Relaxed structures: InSe

The crystal structure of InSe was changed from R3m to P63/mmc, C2/m, rocksalt or P-6m2. The composition was held, and the atoms and the lattice relaxed within each structure's symmetry.

InSe (R3m), relaxed in PBEsol+D3(BJ) (SIESTA):
{"group": "R3m", "cell": {"a": 4.003, "c": 24.427}, "sites": [["In", "3a", 0, 0, 0.0004], ["In", "3a", 0, 0, 0.8873], ["Se", "3a", 0, 0, 0.1674], ["Se", "3a", 0, 0, 0.3872]]}

InSe (P63/mmc), relaxed in PBE+D3(BJ) (our DFT code):
{"group": "P6_3/mmc", "cell": {"a": 4.032, "c": 16.765}, "sites": [["In", "4f", "1/3", "2/3", 0.1667], ["Se", "4f", "1/3", "2/3", 0.5899]]}

InSe (P63/mmc), relaxed in optB86b-vdW (VASP):
{"group": "P6_3/mmc", "cell": {"a": 4.042, "c": 16.901}, "sites": [["In", "4f", "1/3", "2/3", 0.1672], ["Se", "4f", "1/3", "2/3", 0.5905]]}

InSe (P63/mmc), relaxed in r2SCAN+D3(BJ)-ATM (our DFT code):
{"group": "P6_3/mmc", "cell": {"a": 4.026, "c": 17.024}, "sites": [["In", "4f", "1/3", "2/3", 0.1681], ["Se", "4f", "1/3", "2/3", 0.594]]}

InSe (C2/m), relaxed in optB86b-vdW (VASP):
{"group": "C2/m", "cell": {"a": 11.906, "b": 4.153, "c": 4.569, "beta": 110.65}, "sites": [["In", "4i", 0.1146, 0, 0.9755], ["Se", "4i", 0.1541, 0.5, 0.6364]]}

InSe (C2/m), relaxed in r2SCAN+D3(BJ)-ATM (our DFT code) (doubtful: it relaxed to a cell whose proportions differ from the given one's by over 8%):
{"group": "C2/m", "cell": {"a": 11.7, "b": 4.102, "c": 4.824, "beta": 110.15}, "sites": [["In", "4i", 0.1125, 0, 0.9592], ["Se", "4i", 0.159, 0.5, 0.6556]]}

InSe (Fm-3m), relaxed in PBE+D3(BJ) (our DFT code):
{"group": "Fm-3m", "cell": {"a": 5.841}, "sites": [["In", "4a", 0, 0, 0], ["Se", "4b", 0, 0, 0.5]]}

InSe (Fm-3m), relaxed in optB86b-vdW (VASP):
{"group": "Fm-3m", "cell": {"a": 5.876}, "sites": [["In", "4a", 0, 0, 0], ["Se", "4b", 0, 0, 0.5]]}

InSe (Fm-3m), relaxed in r2SCAN+D3(BJ)-ATM (our DFT code):
{"group": "Fm-3m", "cell": {"a": 5.834}, "sites": [["In", "4a", 0, 0, 0], ["Se", "4b", 0, 0, 0.5]]}

InSe (P-6m2), relaxed in PBE+D3(BJ) (our DFT code):
{"group": "P-6m2", "cell": {"a": 4.036, "c": 16.612}, "sites": [["In", "2g", 0, 0, 0.4159], ["In", "2h", "1/3", "2/3", 0.0841], ["Se", "2h", "1/3", "2/3", 0.3387], ["Se", "2i", "2/3", "1/3", 0.1614]]}

InSe (P-6m2), relaxed in optB86b-vdW (VASP):
{"group": "P-6m2", "cell": {"a": 4.046, "c": 16.757}, "sites": [["In", "2g", 0, 0, 0.4165], ["In", "2h", "1/3", "2/3", 0.0835], ["Se", "2h", "1/3", "2/3", 0.3394], ["Se", "2i", "2/3", "1/3", 0.1607]]}

InSe (P-6m2), relaxed in PBEsol+D3(BJ) (SIESTA):
{"group": "P-6m2", "cell": {"a": 4.001, "c": 16.298}, "sites": [["In", "2g", 0, 0, 0.4153], ["In", "2h", "1/3", "2/3", 0.0848], ["Se", "2h", "1/3", "2/3", 0.3354], ["Se", "2i", "2/3", "1/3", 0.1648]]}
